Ho3Co6In5 (Immm)

The starting structure is that of Sm3Co6Sn5 (Immm), with Sm replaced by Ho, and Sn replaced by In.

Method
VASP relaxed the atoms and the lattice in PBE, with PBE PAW potentials (Co, In_d, Ho_3), a 520 eV cutoff, Gaussian smearing of 0.1 eV and 7×7×7 k-points along the computed cell's own vectors. The spins are collinear and spin–orbit coupling is left out, so no moment has an orbital part. An atom's moment is the part within a sphere round it, so the atoms' moments needn't add up to the cell's. In a test, such moments on V to Ni lay typically 0.2 to 0.4 μB from measured ordered moments. In a test, a search of spin orders like the one below ended with antiparallel spins for three in four known antiferromagnets, and with parallel ones for seven in eight ferromagnets.

Computing times, on virtual CPUs of a shared server
Method | k-points | Work | Runs | Total CPU time
PBE (VASP) | 7×7×7 | 1 cell of 14 atoms, relaxed | 6 | 80 h
A total includes any relaxation, mostly from another method's geometry, and further runs for band edges, spin states, other properties or references, whose cells and meshes can differ.

The 4f electrons of Ho are frozen in the core, as in Ho³⁺, so no computed moment includes theirs. By Hund's rules the free ion has 10 μB, from spin and orbit together, and a crystal's field can lower that. The PBE formation energy is against the pure elements, each relaxed by the same method, and has no fitted corrections. In a test on known compounds, such values lay typically 0.05 eV per atom from measured enthalpies, and over 0.18 in one case of ten. It doesn't show whether the crystal is stable against other compounds.

Results
Net spin moment of the 14-atom cell, without the 4f electrons of Ho: PBE gives 4.39 μB
Formation energy: PBE gives −0.184 eV/atom
Volume: PBE gives 18.51 Å³ per atom

In PBE the state given has parallel spins, and no gap or one of under 0.1 eV. Its spins started with sizes of 2.5 μB on Co. The crystal was first relaxed from a start with parallel spins, and two other patterns of signs were then tried at that geometry. The first state is the one given. The nearest other had antiparallel spins that cancel, and lay within 1 meV per atom of Co of it, above or below. So small a difference leaves the true order open. The relaxation kept the symmetry of the atoms and their starting spins. Any distortions of under 0.02 Å were then averaged out.

Structure
The crystal is orthorhombic (Immm). Its 14-atom cell in extended XYZ format, in Å:
14
Lattice="4.2805 0 0 -2.1402 4.786 6.3252 2.1402 -4.786 6.3252" pbc="T T T"
Co 2.14 -2.232 7.546
Co 2.14 2.232 5.104
Co 2.14 2.232 7.546
Co 0 2.014 6.325
Co 4.28 -2.014 6.325
Co 2.14 -2.232 5.104
In 2.14 1.526 10.304
In 2.14 1.526 2.347
In 2.14 -1.526 10.304
In 2.14 0 6.325
In 2.14 -1.526 2.347
Ho 0 0 4.104
Ho 0 0 8.546
Ho 0 0 0

Spin moments in μB, without the 4f electrons of Ho, in the same order of atoms:
PBE: 0.65 0.65 0.65 1.22 1.22 0.65 −0.03 −0.03 −0.03 −0.01 −0.03 −0.11 −0.11 −0.10